Relaxed structures: GeSiC

One point defect at a time was put into GeSiC: Si-on-C antisite (site 4 of 4); Si-on-Ge antisite (site 1 of 4); H interstitial. The perfect cell has 48 atoms. Its lattice was held, and the atoms relaxed.

A neutral Si-on-C antisite (site 4 of 4) in GeSiC (P1), 48-atom cell, relaxed in r2SCAN:
48
Lattice="-8.9789 -1.6819 0.1701 -2.1014 -6.7303 5.7246 -2.1016 6.7246 5.7179" pbc="T T T"
Ge -7.265 -1.683 0.781
Si -3.856 0.008 1.261
C -7.018 -1.686 2.767
C -7.043 1.608 2.776
Si -1.32 -1.683 2.994
Si -1.316 1.665 2.984
C -3.847 -0.003 3.115
C -3.825 -3.354 3.166
Ge -7.87 -3.33 3.524
Ge -5.046 -1.68 3.487
Ge -7.873 -0.041 3.517
Ge -5.05 1.67 3.486
C -2.344 -0.004 3.709
C -2.306 -3.363 3.777
C -2.256 3.331 3.78
C -2.267 -0.006 5.316
C -2.228 -3.363 5.434
C -2.203 3.349 5.438
Si -5.133 -5.036 5.799
Si -5.152 -1.682 5.797
Si -5.142 1.67 5.794
Si -5.108 5.039 5.828
Ge -7.949 -6.689 5.913
Ge -7.885 -3.397 5.86
Ge -7.884 0.027 5.855
Ge -7.919 3.329 5.927
Si -2.958 -5.044 6.212
Ge -9.428 -1.684 6.204
Si -2.972 -1.681 6.194
Si -2.965 1.673 6.19
Si -2.931 5.038 6.237
Ge -9.412 -5.017 6.536
Ge -9.392 1.66 6.539
Si -5.927 -3.364 7.04
Si -5.921 -0.005 7.042
Si -5.927 3.353 7.022
Si -9.136 -1.682 8.467
C -9.136 1.748 8.503
Si -3.424 -1.726 8.727
Si -3.446 1.722 8.727
C -5.855 -3.39 8.904
C -5.826 0 8.908
Ge -7.135 1.684 9.217
Ge -10.076 -3.591 9.347
Ge -6.917 -1.688 9.271
Ge -10.094 0.227 9.333
C -4.325 0.017 9.524
C -4.29 0.001 11.172

A neutral Si-on-C antisite (site 4 of 4) in GeSiC (P1), 48-atom cell, relaxed in PBEsol:
48
Lattice="-8.9015 -1.6673 0.2139 -2.1104 -6.6727 5.7591 -2.1119 6.6733 5.7593" pbc="T T T"
Ge -7.191 -1.689 0.806
Si -3.799 0.006 1.327
C -6.969 -1.667 2.782
C -7.002 1.607 2.791
Si -1.375 -1.668 3.013
Si -1.369 1.663 3.005
C -3.842 0.001 3.172
C -3.82 -3.32 3.257
Ge -7.838 -3.295 3.538
Ge -5.036 -1.661 3.518
Ge -7.839 -0.038 3.529
Ge -5.046 1.66 3.517
C -2.365 0.001 3.746
C -2.334 -3.324 3.862
C -2.277 3.304 3.871
C -2.266 -0.005 5.311
C -2.243 -3.324 5.459
C -2.212 3.325 5.467
Si -5.137 -4.989 5.845
Si -5.166 -1.657 5.836
Si -5.14 1.635 5.834
Ge -7.863 -6.619 5.939
Ge -7.726 -3.379 5.894
Ge -7.745 0.046 5.892
Si -5.131 4.984 5.883
Ge -7.776 3.292 5.967
Ge -9.353 -1.676 6.23
Si -2.969 -1.65 6.229
Si -2.947 1.643 6.227
Si -2.951 -5 6.256
Si -2.936 4.996 6.284
Ge -9.364 -4.945 6.593
Ge -9.336 1.645 6.599
Si -5.819 -3.326 7.178
Si -5.841 -0.007 7.185
Si -5.825 3.295 7.164
Si -9.123 -1.657 8.504
C -9.098 1.747 8.555
Si -3.508 -1.701 8.789
Si -3.531 1.723 8.785
C -5.858 -3.365 9.034
C -5.828 0.011 9.044
Ge -7.141 1.674 9.297
Ge -10.067 -3.558 9.406
Ge -6.927 -1.672 9.354
Ge -10.087 0.245 9.384
C -4.355 0.027 9.648
C -4.302 0.003 11.241

A neutral Si-on-Ge antisite (site 1 of 4) in GeSiC (P1), 48-atom cell, relaxed in r2SCAN:
48
Lattice="-8.9789 -1.6819 0.1701 -2.1014 -6.7303 5.7246 -2.1016 6.7246 5.7179" pbc="T T T"
Ge -7.255 -1.656 0.761
Si -3.883 0.002 1.296
C -7.024 -1.682 2.756
C -7.024 1.676 2.755
Si -1.321 -1.686 2.997
Si -1.322 1.678 2.995
C -3.809 -3.366 3.167
C -3.814 -0.002 3.162
Ge -7.879 -3.36 3.517
Ge -5.038 -1.683 3.498
Ge -7.879 -0.002 3.514
Ge -5.038 1.68 3.497
C -2.28 -3.369 3.784
C -2.281 -0.004 3.774
C -2.282 3.36 3.781
C -2.208 -3.37 5.44
C -2.21 -0.003 5.433
C -2.216 3.364 5.437
Si -5.15 -5.057 5.802
Si -5.135 -1.682 5.803
Si -5.136 1.679 5.803
Si -5.15 5.055 5.797
Si -7.916 -6.729 5.863
Ge -7.904 -3.365 5.863
Ge -7.907 -0.001 5.86
Ge -7.903 3.359 5.86
Si -2.968 -5.052 6.21
Si -2.958 -1.685 6.208
Si -2.96 1.679 6.21
Si -2.968 5.051 6.205
Ge -9.359 -5.073 6.484
Ge -9.377 -1.683 6.499
Ge -9.38 1.682 6.5
Si -5.935 -3.365 7.023
Si -5.94 -0.002 7.024
Si -5.933 3.364 7.02
C -9.135 -1.686 8.49
C -9.135 1.675 8.489
Si -3.422 -1.69 8.72
Si -3.418 1.674 8.726
C -5.912 -3.37 8.888
C -5.911 -0.005 8.888
Ge -9.981 -3.374 9.238
Ge -7.14 -1.687 9.217
Ge -7.139 1.679 9.215
Ge -9.975 -0.005 9.271
C -4.38 -0.006 9.503
C -4.305 -0.005 11.16

A neutral Si-on-Ge antisite (site 1 of 4) in GeSiC (P1), 48-atom cell, relaxed in PBEsol:
48
Lattice="-8.9015 -1.6673 0.2139 -2.1104 -6.6727 5.7591 -2.1119 6.6733 5.7593" pbc="T T T"
Ge -7.193 -1.638 0.783
Si -3.805 -0.005 1.393
C -6.979 -1.662 2.771
C -6.979 1.668 2.772
Si -1.379 -1.663 3.017
Si -1.382 1.676 3.016
C -3.792 -3.335 3.247
C -3.798 0.001 3.25
Ge -7.846 -3.328 3.53
Ge -5.028 -1.67 3.532
Ge -7.848 0.002 3.528
Ge -5.029 1.668 3.534
C -2.301 0.003 3.849
C -2.299 -3.336 3.855
C -2.304 3.341 3.859
C -2.217 0.001 5.449
C -2.215 -3.341 5.456
C -2.227 3.342 5.459
Si -5.17 -5.025 5.838
Si -5.147 -1.675 5.844
Si -5.151 1.662 5.847
Si -5.17 5.019 5.839
Si -7.786 -6.672 5.898
Ge -7.781 -3.334 5.9
Ge -7.784 0.005 5.897
Ge -7.781 3.335 5.898
Si -2.972 -5.012 6.244
Si -2.955 -1.672 6.244
Si -2.961 1.664 6.248
Si -2.973 5.012 6.245
Ge -9.305 -5.037 6.543
Ge -9.325 -1.667 6.561
Ge -9.331 1.672 6.564
Si -5.853 3.336 7.149
Si -5.853 -3.347 7.151
Si -5.861 -0.009 7.152
C -9.099 -1.662 8.544
C -9.099 1.67 8.546
Si -3.492 -1.663 8.777
Si -3.483 1.674 8.786
C -5.907 -3.336 9.008
C -5.904 0.002 9.008
Ge -9.959 -3.339 9.288
Ge -7.137 -1.669 9.287
Ge -9.948 0.003 9.327
Ge -7.136 1.67 9.286
C -4.409 0.005 9.614
C -4.322 0.002 11.215

A neutral H interstitial in GeSiC (P1), 48-atom cell, relaxed in r2SCAN:
49
Lattice="-8.9789 -1.6819 0.1701 -2.1014 -6.7303 5.7246 -2.1016 6.7246 5.7179" pbc="T T T"
Ge -7.267 -1.723 0.787
Si -3.893 -0.028 1.305
C -7.037 -1.707 2.772
C -7.05 1.653 2.769
Si -1.332 -1.75 3.002
Si -1.323 1.652 2.989
C -3.847 -3.383 3.214
C -3.823 -0.036 3.164
Ge -7.892 -3.39 3.524
Ge -5.06 -1.703 3.519
Ge -7.891 -0.025 3.524
Ge -5.048 1.657 3.544
C -2.28 -0.064 3.738
C -2.28 3.374 3.744
C -2.329 -3.401 3.862
C -2.183 -0.07 5.366
C -2.193 3.386 5.371
C -2.249 -3.384 5.499
Ge -7.933 -6.748 5.829
Si -5.151 -5.089 5.824
Si -5.156 -1.693 5.828
Si -5.154 5.02 5.82
Ge -7.901 -3.411 5.863
Ge -7.869 -0.004 5.869
Si -4.999 1.657 5.874
Ge -7.849 3.331 5.868
Si -2.974 -1.682 6.216
Si -2.796 1.656 6.172
Si -2.975 5.001 6.213
Si -2.981 -5.08 6.254
Ge -9.404 -5.07 6.518
Ge -9.358 -1.706 6.482
Ge -9.372 1.676 6.483
Si -5.949 -3.395 7.029
Si -5.916 0.005 7.064
Si -5.898 3.32 7.064
H -10.521 -0.03 7.222
C -9.131 -1.729 8.484
C -9.138 1.669 8.484
Si -3.431 -1.672 8.73
Si -3.562 1.651 8.781
C -5.919 -3.384 8.886
C -5.95 -0.036 8.932
Ge -9.991 -3.393 9.247
Ge -7.168 -1.719 9.235
Ge -10.049 -0.031 9.192
Ge -7.181 1.657 9.238
C -4.424 -0.023 9.577
C -4.326 -0.044 11.222

A neutral H interstitial in GeSiC (P1), 48-atom cell, relaxed in PBEsol:
49
Lattice="-8.9015 -1.6673 0.2139 -2.1104 -6.6727 5.7591 -2.1119 6.6733 5.7593" pbc="T T T"
Ge -7.202 -1.741 0.818
Si -3.851 -0.035 1.377
C -6.989 -1.692 2.799
C -6.996 1.645 2.809
Si -1.386 -1.761 3.01
Si -1.359 1.639 2.986
C -3.802 -0.036 3.229
C -3.844 -3.352 3.323
Ge -7.865 -3.361 3.537
Ge -5.051 -1.683 3.564
Ge -7.848 -0.023 3.556
Ge -5.028 1.644 3.606
C -2.283 -0.069 3.757
C -2.288 3.359 3.769
C -2.366 -3.373 3.971
C -2.157 -0.065 5.341
C -2.178 3.366 5.352
C -2.273 -3.345 5.551
Ge -7.857 -6.696 5.858
Si -5.161 -5.059 5.87
Ge -7.79 -3.413 5.891
Si -5.171 -1.655 5.881
Ge -7.774 0.018 5.923
Ge -7.679 3.323 5.916
Si -5.17 4.979 5.869
Si -4.967 1.644 5.971
Si -2.744 1.646 6.087
Si -2.977 4.952 6.25
Si -2.981 -5.042 6.297
Si -2.974 -1.639 6.261
Ge -9.277 -1.713 6.529
Ge -9.302 1.713 6.537
Ge -9.361 -5.028 6.6
Si -5.879 -3.365 7.135
Si -5.859 0.018 7.204
Si -5.775 3.296 7.228
H -10.549 -0.031 7.347
C -9.106 -1.706 8.533
C -9.116 1.66 8.537
Si -3.487 -1.629 8.781
Si -3.668 1.657 8.862
C -5.912 -3.35 8.986
C -5.949 -0.031 9.064
Ge -10.046 -0.025 9.247
Ge -9.966 -3.358 9.308
Ge -7.172 -1.702 9.307
Ge -7.192 1.645 9.319
C -4.459 -0.016 9.696
C -4.341 -0.044 11.287
